Computed properties of LiAg3Se2 (C2/m)

LiAg3Se2 was derived from KAg3Se2 (C2/m) by replacing K by Li.

How was it computed?
PBEsol: plane-wave DFT (GPAW), gave the structure
PET-OMAD-S: machine-learned potential, relaxed for itself

Computing times, on virtual CPUs of a shared server
Method | k-points | One run
PBEsol (GPAW) | 7×7×4 | 5 min on 8 CPUs
r2SCAN+rVV10 (VASP) | 7×7×4 | not given
PET-OMAD-S | n/a | under 1 s on 1 CPU
One run is the wall time to compute the 12-atom cell from scratch, at fixed geometry with those k-points, plus any analysis of its bands, orbitals and charges, which differs between methods.

The cell's proportions changed by 26% as it relaxed. The density of states is a broadened average over interpolated bands, and can be 20% or more from the value at the Fermi level itself. The orbitals' densities at the program's own Fermi level add up to more than the PBEsol density of states. Two such values in three are over 10% too low, and some by half.

Where are the atoms?
The crystal is monoclinic (C2/m). Its primitive cell in POSCAR format:
LiAg3Se2
1.0
0 0 -4.1396
6.5486 5.0082 2.0698
0.1742 -8.6863 0
Li Se Ag
2 4 6
Direct
0.8497 0.6993 0.9828
0.1503 0.3007 0.0172
0.4758 0.9517 0.1543
0.5242 0.0483 0.8457
0.7694 0.5389 0.2658
0.2306 0.4611 0.7342
0.9559 0.9118 0.607
0.0441 0.0882 0.393
0.3244 0.6488 0.5766
0.6756 0.3512 0.4234
0.3921 0.7842 0.3287
0.6079 0.2158 0.6713

What does the calculation predict?
Property | PBEsol | PET-OMAD-S
Formation energy (eV/atom) | −0.305 | −0.312
Volume per atom (Å³) | 19.92 | 19.97
Density of states within 0.4 eV of E_F (states/eV per atom) | 0.06 | n/a

It has no band gap in PBEsol.

What is known of its stability?
At 0 K, PET-OMAD-S finds it unstable against strain.